LaTiSnO6 (I-4)

This crystal was derived from LaTi2O6 (I-42m) by replacing 50% of the Ti by Sn in an ordered pattern.

Method
VASP relaxed the cell in r2SCAN, with PBE PAW potentials (O, Ti_sv, Sn_d, La), a 520 eV cutoff, Gaussian smearing of 0.1 eV. A copy was also relaxed with the machine-learned potential MACE-MPA-0.

Computing times, on virtual CPUs of a shared Intel Xeon server
Method | k-points | One run
r2SCAN (VASP) | 8×8×8 | 3.6 min on 6 CPUs
SCAN (VASP) | 8×8×8 | 8.6 min on 2 CPUs
MACE-MPA-0 | n/a | under 1 s on 1 CPU
One run is the wall time to compute the 9-atom cell from scratch, at fixed geometry with those k-points, plus any analysis of its bands, orbitals and charges, which differs between methods.

The density of states is a broadened average over interpolated bands, and can be 20% or more from the value at the Fermi level itself.

Structure
The crystal is tetragonal (I-4). Its primitive cell in POSCAR format:
LaTiSnO6
1.0
-2.7647 2.7647 3.9914
2.7647 -2.7647 3.9914
2.7647 2.7647 -3.9914
O Sn Ti La
6 1 1 1
Direct
0.9734 0.961 0.4066
0.4332 0.0266 0.9877
0.039 0.4455 0.0123
0.5545 0.5668 0.5934
0.0063 0.5063 0.5
0.4937 0.9937 0.5
0.75 0.25 0.5
0.25 0.75 0.5
0 0 0

Properties
Property | r2SCAN | MACE-MPA-0
Formation energy (eV/atom) | −2.621 | −2.543
Volume per atom (Å³) | 13.56 | 13.94
Density of states within 0.4 eV of E_F (states/eV per atom) | 0.66 | n/a

It has no band gap in r2SCAN, and the states at the Fermi level are mainly O p.

Stability
At 0 K, MACE-MPA-0 finds it unstable, with imaginary vibration at the zone centre (down to 86i cm⁻¹).